Hexagonal Mo4SnGeC2 from first principles

Mo4SnGeC2 was modelled from Mo4AlGeC2 (P-6m2) by replacing Al by Sn.

Method
We optimised the atoms and lattice with plane-wave r2SCAN, keeping the symmetry. For comparison we relaxed it with PBEsol.

Computing times, on virtual CPUs of a shared AMD EPYC server
Method | k-points | One run
r2SCAN | 14×14×3 | 50 s on 1 CPU
PBEsol | 14×14×3 | 31 s on 1 CPU
r2SCAN+SOC | 14×14×3 | 1.8 min on 1 CPU
HSE06 | 11×11×3 | 39 s on 6 CPUs
One run is the wall time to compute the 8-atom cell from scratch, at fixed geometry with those k-points, plus any analysis of its bands, orbitals and charges, which differs between methods.

The formation energy's elemental references include diamond-cubic C. The resistivity is only the part that phonons cause in a perfect, ordered crystal, by the Boltzmann equation with harmonic phonons and no thermal expansion. In tests, half of 74 compounds measured 1.1 to 2 times r2SCAN's value, or 1.2 to 2.1 times PBEsol's, in part from their defects. A quarter measured more, carbides often several times as much, and a few about a third less than was computed. With a mean free path under about 3 nm a real metal's resistivity begins to saturate. That is left out, and may be why PBEsol puts titanium's and vanadium's about 25% high. Vanadium's is 60% high in r2SCAN, which makes its coupling too strong. The mean over directions is the inverse of the mean conductivity, and is near a polycrystal's value.

Properties
Formation energy (eV/atom): r2SCAN gives −0.051, PBEsol gives −0.125
Volume per atom (Å³): r2SCAN gives 14.01, PBEsol gives 13.74
Resistivity from phonons at 300 K (mean over directions), in μΩ cm: r2SCAN gives 48.4, PBEsol gives 39.0
Bulk modulus (GPa): PBEsol gives 215

It has no band gap in r2SCAN, and the states at the Fermi level are mainly Mo d. It has none in HSE06 either.

Stability
At 0 K, r2SCAN finds no imaginary vibration in a supercell of 400 atoms.

Structure
The crystal is hexagonal (P-6m2). Its primitive cell in extended XYZ format, in Å:
8
Lattice="3.1754 0 0 -1.5877 2.75 0 0 0 12.8384" pbc="T T T"
C 1.588 0.917 3.346
C 1.588 0.917 9.492
Sn 0 0 0
Ge 0 1.833 6.419
Mo 0 0 4.497
Mo 0 0 8.341
Mo 0 1.833 2.309
Mo 0 1.833 10.529